Relaxed structures: CdSiMoO6

One point defect at a time was put into CdSiMoO6: O vacancy; Si interstitial; Mo interstitial. The perfect cell has 27 atoms. Its lattice was held, and the atoms relaxed.

A neutral O vacancy in CdSiMoO6 (P312), 27-atom cell, spin-polarized, relaxed in PBEsol (GPAW):
26
Lattice="4.2701 4.7732 -2.4654 -4.2701 4.7732 -2.4654 0 4.7732 4.9307" pbc="T T T"
O -0.105 6.134 -3.139
O -0.054 10.96 -3.134
Si -1.416 7.15 -2.485
Mo 1.408 7.102 -2.414
O -0.07 8.176 -1.906
O -2.636 8.233 -1.655
O -2.49 3.417 -1.582
O 2.699 3.42 -1.512
O 2.774 8.173 -1.532
O -1.477 6.184 -0.986
O 1.546 10.779 -0.926
O 1.634 6.152 -0.824
Mo -2.834 7.206 -0.088
Si 2.913 7.232 -0.046
Cd 0.025 9.436 0.033
Cd -0.047 4.909 0.189
O 1.652 8.121 0.807
O -1.629 8.126 1.045
O 2.816 6.109 1.429
O 2.574 10.794 1.46
O -2.69 10.969 1.691
O -0.125 6.493 2.093
Si -1.724 6.975 2.444
Mo 1.626 7.057 2.419
Cd -4.218 9.532 2.464
O -0.073 3.465 3.074

A neutral Si interstitial in CdSiMoO6 (P312), 27-atom cell, spin-polarized, relaxed in PBEsol (GPAW):
{"group": "R32", "cell": {"a": 8.54, "c": 14.319}, "sites": [["Cd", "9e", 0, 0.6412, 0.5], ["Mo", "9d", 0, 0.323, 0], ["O", "18f", 0.069, 0.1932, 0.7376], ["O", "18f", 0.0891, 0.1854, 0.4165], ["O", "18f", 0.0917, 0.1997, 0.0703], ["Si", "3a", 0, 0, 0], ["Si", "3b", 0, 0, 0.5], ["Si", "6c", 0, 0, 0.3275]]}

A neutral Mo interstitial in CdSiMoO6 (P312), 27-atom cell, spin-polarized, relaxed in PBEsol (GPAW):
{"group": "R32", "cell": {"a": 8.54, "c": 14.319}, "sites": [["Cd", "9d", 0, 0.3525, 0], ["Mo", "3a", 0, 0, 0], ["Mo", "3b", 0, 0, 0.5], ["Mo", "6c", 0, 0, 0.1794], ["O", "18f", 0.0777, 0.8559, 0.2406], ["O", "18f", 0.0879, 0.8667, 0.5705], ["O", "18f", 0.092, 0.8727, 0.9046], ["Si", "9e", 0, 0.6696, 0.5]]}
